Computed properties of Pt2Pd2Al3Zn (Fmm2)

This crystal was derived from PtPdZn2 (Pmmm; itself made from PtZn by substitution) by replacing 75% of the Zn by Al in an ordered pattern.

The geometry is from PBEsol (VASP, 450 eV cutoff) under symmetry constraints.

Computing times, on virtual CPUs of a shared server
Method | k-points | One run
PBEsol (VASP) | 9×9×9 | 3.9 min on 2 CPUs
One run is the wall time to compute the 8-atom cell from scratch, at fixed geometry with those k-points, plus any analysis of its bands, orbitals and charges, which differs between methods.

The density of states is a broadened average over interpolated bands, and can be 20% or more from the value at the Fermi level itself.

The crystal is orthorhombic (Fmm2). Its primitive cell in extended XYZ format, in Å:
8
Lattice="-3.0032 3.0612 0 -3.0032 -3.0612 0 3.0032 0 6.1446" pbc="T T T"
Al -1.502 -1.531 1.514
Al -1.502 1.531 1.563
Al -1.502 -1.531 4.613
Zn -1.502 1.531 4.584
Pd 0 0 3.05
Pd -3.003 0 3.05
Pt 0 0 0.031
Pt -3.003 0 0.031

The machine-learned potential SevenNet-0 relaxes the crystal into a higher symmetry, or very nearly so. Its PBEsol energy of mixing from PtPdZn2 and PtPdAl2 in the Pmmm structure is −8 meV/atom.

Property | PBEsol
Formation energy (eV/atom) | −0.845
Volume per atom (Å³) | 14.12
Density of states within 0.4 eV of E_F (states/eV per atom) | 0.36

It has no band gap in PBEsol, and the states at the Fermi level are mainly Pt d and Pd d.